Relaxed structures: In2O3

In In2O3, one In atom in 16 was replaced by V or Se. All runs used one cell of 40 atoms, in which the atoms and the lattice relaxed.

In2O3 (R-3c), relaxed in r2SCAN+D3(BJ)-ATM:
{"group": "R-3c", "cell": {"a": 5.499, "c": 14.521}, "sites": [["In", "12c", 0, 0, 0.1428], ["O", "18e", 0, 0.2965, 0.25]]}

V substituting for In in In2O3 (R-3c), 1 in 16, spin-polarized, relaxed in r2SCAN:
{"group": "R3", "cell": {"a": 10.967, "c": 14.504}, "sites": [["In", "3a", 0, 0, 0.1428], ["In", "3a", 0, 0, 0.3574], ["In", "3a", 0, 0, 0.8571], ["In", "9b", 0.0002, 0.5005, 0.1425], ["In", "9b", 0.0003, 0.5001, 0.6435], ["In", "9b", 0.0039, 0.5023, 0.3569], ["In", "9b", 0.1684, 0.3371, 0.1921], ["O", "9b", 0.0016, 0.1501, 0.2505], ["O", "9b", 0.0169, 0.1715, 0.5855], ["O", "9b", 0.017, 0.8314, 0.0836], ["O", "9b", 0.0182, 0.3334, 0.0842], ["O", "9b", 0.0203, 0.6849, 0.5821], ["O", "9b", 0.1455, 0.1411, 0.7457], ["O", "9b", 0.1655, 0.4796, 0.5825], ["O", "9b", 0.1659, 0.6849, 0.0826], ["V", "3a", 0, 0, 0.648]]}

V substituting for In in In2O3 (R-3c), 1 in 16, spin-polarized, relaxed in PBEsol:
{"group": "R3", "cell": {"a": 10.983, "c": 14.482}, "sites": [["In", "3a", 0, 0, 0.1425], ["In", "3a", 0, 0, 0.358], ["In", "3a", 0, 0, 0.8589], ["In", "9b", 0.0031, 0.5019, 0.3575], ["In", "9b", 0.1661, 0.8311, 0.4741], ["In", "9b", 0.1667, 0.8331, 0.9761], ["In", "9b", 0.1689, 0.831, 0.1924], ["O", "9b", 0.0024, 0.1505, 0.2505], ["O", "9b", 0.0151, 0.1639, 0.5874], ["O", "9b", 0.018, 0.8317, 0.0834], ["O", "9b", 0.0188, 0.3344, 0.0844], ["O", "9b", 0.0218, 0.6864, 0.5817], ["O", "9b", 0.1419, 0.1394, 0.7452], ["O", "9b", 0.1645, 0.4775, 0.5823], ["O", "9b", 0.1654, 0.6848, 0.0826], ["V", "3a", 0, 0, 0.6475]]}

V substituting for In in In2O3 (R-3c), 1 in 16, spin-polarized, relaxed in r2SCAN+D3(BJ)-ATM:
{"group": "R3", "cell": {"a": 10.95, "c": 14.462}, "sites": [["In", "3a", 0, 0, 0.1427], ["In", "3a", 0, 0, 0.3576], ["In", "3a", 0, 0, 0.8572], ["In", "9b", 0.0003, 0.5005, 0.1424], ["In", "9b", 0.0003, 0.5, 0.6434], ["In", "9b", 0.004, 0.5024, 0.3569], ["In", "9b", 0.1684, 0.3371, 0.1923], ["O", "9b", 0.0017, 0.1501, 0.2505], ["O", "9b", 0.017, 0.8314, 0.0836], ["O", "9b", 0.0171, 0.1715, 0.5854], ["O", "9b", 0.0181, 0.3334, 0.0842], ["O", "9b", 0.0204, 0.6849, 0.582], ["O", "9b", 0.1456, 0.141, 0.7456], ["O", "9b", 0.1655, 0.4795, 0.5826], ["O", "9b", 0.1659, 0.685, 0.0826], ["V", "3a", 0, 0, 0.6479]]}

V substituting for In in In2O3 (R-3c), 1 in 16, spin-polarized, relaxed in HSE06:
{"group": "R3", "cell": {"a": 10.933, "c": 14.509}, "sites": [["In", "3a", 0, 0, 0.1429], ["In", "3a", 0, 0, 0.3571], ["In", "3a", 0, 0, 0.8567], ["In", "9b", 0.0004, 0.5001, 0.6438], ["In", "9b", 0.0004, 0.5004, 0.143], ["In", "9b", 0.0042, 0.5024, 0.3564], ["In", "9b", 0.1683, 0.337, 0.1919], ["O", "9b", 0.0001, 0.3513, 0.7507], ["O", "9b", 0.0015, 0.1502, 0.2504], ["O", "9b", 0.0165, 0.8313, 0.0835], ["O", "9b", 0.0171, 0.1733, 0.5852], ["O", "9b", 0.0198, 0.6844, 0.5821], ["O", "9b", 0.1464, 0.1417, 0.7459], ["O", "9b", 0.1657, 0.4803, 0.5826], ["O", "9b", 0.166, 0.6847, 0.0826], ["V", "3a", 0, 0, 0.6486]]}

Se substituting for In in In2O3 (R-3c), 1 in 16, relaxed in r2SCAN:
{"group": "R3", "cell": {"a": 11.029, "c": 14.708}, "sites": [["In", "3a", 0, 0, 0.1437], ["In", "3a", 0, 0, 0.3564], ["In", "3a", 0, 0, 0.8547], ["In", "9b", 0.0007, 0.5015, 0.8532], ["In", "9b", 0.1628, 0.8274, 0.475], ["In", "9b", 0.1656, 0.8321, 0.9739], ["In", "9b", 0.1679, 0.8314, 0.694], ["O", "9b", 0.0014, 0.1505, 0.2488], ["O", "9b", 0.0068, 0.65, 0.2527], ["O", "9b", 0.0115, 0.152, 0.5796], ["O", "9b", 0.012, 0.8502, 0.7612], ["O", "9b", 0.0198, 0.339, 0.0841], ["O", "9b", 0.0222, 0.8373, 0.0819], ["O", "9b", 0.1631, 0.4721, 0.585], ["O", "9b", 0.1662, 0.6856, 0.0815], ["Se", "3a", 0, 0, 0.6324]]}

Se substituting for In in In2O3 (R-3c), 1 in 16, relaxed in PBEsol:
{"group": "R3", "cell": {"a": 11.031, "c": 14.645}, "sites": [["In", "3a", 0, 0, 0.1433], ["In", "3a", 0, 0, 0.3571], ["In", "3a", 0, 0, 0.8567], ["In", "9b", 0.1637, 0.8285, 0.4744], ["In", "9b", 0.1658, 0.832, 0.188], ["In", "9b", 0.1662, 0.8323, 0.9742], ["In", "9b", 0.1676, 0.8318, 0.6933], ["O", "9b", 0.002, 0.1504, 0.2493], ["O", "9b", 0.004, 0.648, 0.2514], ["O", "9b", 0.0081, 0.852, 0.7567], ["O", "9b", 0.0129, 0.1567, 0.582], ["O", "9b", 0.0198, 0.3377, 0.084], ["O", "9b", 0.0216, 0.8361, 0.0822], ["O", "9b", 0.1635, 0.4736, 0.584], ["O", "9b", 0.1662, 0.6857, 0.082], ["Se", "3a", 0, 0, 0.638]]}

Se substituting for In in In2O3 (R-3c), 1 in 16, relaxed in r2SCAN+D3(BJ)-ATM:
{"group": "R3", "cell": {"a": 11.011, "c": 14.663}, "sites": [["In", "3a", 0, 0, 0.1435], ["In", "3a", 0, 0, 0.3565], ["In", "3a", 0, 0, 0.8551], ["In", "9b", 0.0005, 0.5013, 0.8534], ["In", "9b", 0.1629, 0.8275, 0.4749], ["In", "9b", 0.1655, 0.832, 0.9738], ["In", "9b", 0.168, 0.8316, 0.6939], ["O", "9b", 0.0014, 0.1505, 0.2489], ["O", "9b", 0.0067, 0.6498, 0.2526], ["O", "9b", 0.0117, 0.1525, 0.5799], ["O", "9b", 0.0118, 0.8504, 0.7609], ["O", "9b", 0.0199, 0.339, 0.084], ["O", "9b", 0.0221, 0.8372, 0.0819], ["O", "9b", 0.1631, 0.4723, 0.5848], ["O", "9b", 0.1662, 0.6856, 0.0816], ["Se", "3a", 0, 0, 0.6331]]}

Se substituting for In in In2O3 (R-3c), 1 in 16, relaxed in HSE06:
{"group": "R3", "cell": {"a": 11.005, "c": 14.725}, "sites": [["In", "3a", 0, 0, 0.1442], ["In", "3a", 0, 0, 0.3564], ["In", "3a", 0, 0, 0.8535], ["In", "9b", 0.0008, 0.5019, 0.8526], ["In", "9b", 0.1627, 0.8268, 0.4751], ["In", "9b", 0.1657, 0.8321, 0.9739], ["In", "9b", 0.1681, 0.8308, 0.6944], ["O", "9b", 0.0016, 0.1511, 0.2488], ["O", "9b", 0.0069, 0.6502, 0.2528], ["O", "9b", 0.0102, 0.1492, 0.5791], ["O", "9b", 0.0129, 0.8495, 0.7617], ["O", "9b", 0.0194, 0.3392, 0.0845], ["O", "9b", 0.0225, 0.8379, 0.082], ["O", "9b", 0.163, 0.4718, 0.5852], ["O", "9b", 0.166, 0.6852, 0.0814], ["Se", "3a", 0, 0, 0.6311]]}
